Magnetic moments of BiCrNi2O6 (Ama2)

The starting structure is that of Mg2BiVO6 (Cmcm), with Mg replaced by Ni, and V replaced by Cr.

Method
VASP relaxed the atoms and the lattice in PBE+U, with PBE PAW potentials (O, Cr_pv, Ni_pv, Bi), a 520 eV cutoff, Gaussian smearing of 0.05 eV, U = 3.7 eV on Cr d, U = 6.2 eV on Ni d and 4×4×4 k-points along the computed cell's own vectors. r2SCAN was run once at that geometry, with no U, from the same starting spins. Its potential for Cr has the 3p shell in the core. The spins are collinear and spin–orbit coupling is left out, so no moment has an orbital part. An atom's moment is the part within a sphere round it, so the atoms' moments needn't add up to the cell's. In a test, such moments on V to Ni lay typically 0.2 to 0.4 μB from measured ordered moments. In a test, a search of spin orders like the one below ended with antiparallel spins for three in four known antiferromagnets, and with parallel ones for seven in eight ferromagnets.

Computing times, on virtual CPUs of a shared Intel Xeon server
Method | k-points | Work | Runs | Total CPU time
PBE+U (VASP) | 4×4×4 | 1 cell of 20 atoms, relaxed | 22 | 21 h
r2SCAN (VASP) | 4×4×4 | 1 cell of 20 atoms, fixed geometry | 1 | 86 min
A total includes any relaxation, mostly from another method's geometry, and further runs for band edges, spin states, other properties or references, whose cells and meshes can differ.

The PBE+U formation energy is against the pure elements, each relaxed by the same method but with no U on Cr or Ni. It includes the fitted corrections of Wang et al. (2021) that the Materials Project uses: −0.687 eV for each O, −1.999 eV for each Cr and −2.541 eV for each Ni. In a test on known compounds, such values lay typically 0.05 eV per atom from measured enthalpies, and over 0.18 in one case of ten. It doesn't show whether the crystal is stable against other compounds.

Results
Net spin moment of the 20-atom cell: PBE+U gives 0.00 μB, r2SCAN gives 0.00 μB
Formation energy: PBE+U gives −1.505 eV/atom
Volume: PBE+U gives 13.16 Å³ per atom

In PBE+U the state given has antiparallel spins that cancel, and a gap at the computed k-points. Its spins started with sizes of 4 μB on Cr and 3 μB on Ni. The crystal was first relaxed from a start with parallel spins, and two other patterns of signs were then tried at that geometry. The lower lay 46 meV per atom of Cr or Ni below the first state, so it was relaxed in its turn and is the one given. The first had parallel spins, with a net moment of 10.00 μB for this cell. An order that wasn't tried may lie lower. The relaxation kept the symmetry of the atoms and their starting spins. Any distortions of under 0.02 Å were then averaged out. The crystal started in the space group Cmcm and ended in Ama2. That change may belong to this one state at 0 K, and need not be seen in a sample.

Structure
The crystal is orthorhombic (Ama2). Its 20-atom cell in POSCAR format:
BiCrNi2O6
1.0
3.9451 -6.0673 0
3.9451 6.0673 0
0 0 5.4988
O Cr Ni Bi
12 2 4 2
Direct
0.39 0.9518 0.25
0.57 0.0385 0.75
0.9518 0.39 0.75
0.0385 0.57 0.25
0.6229 0.3827 0.4882
0.3827 0.6229 0.9882
0.3827 0.6229 0.5118
0.6229 0.3827 0.0118
0.1754 0.1754 0
0.8341 0.8341 0.5
0.1754 0.1754 0.5
0.8341 0.8341 0
0.2931 0.6973 0.25
0.6973 0.2931 0.75
0.4006 0.2309 0.25
0.6072 0.7777 0.75
0.7777 0.6072 0.25
0.2309 0.4006 0.75
0.1039 0.9088 0.75
0.9088 0.1039 0.25

Spin moments in μB, in the same order of atoms:
PBE+U: −0.01 0.06 0.01 −0.06 0.00 0.00 0.00 0.00 0.00 0.00 0.00 0.00 1.04 −1.04 1.77 1.77 −1.77 −1.77 0.00 0.00
r2SCAN: 0.04 0.10 −0.04 −0.10 −0.01 0.01 0.01 −0.01 0.00 0.00 0.00 0.00 0.95 −0.95 1.63 1.61 −1.61 −1.63 0.00 0.00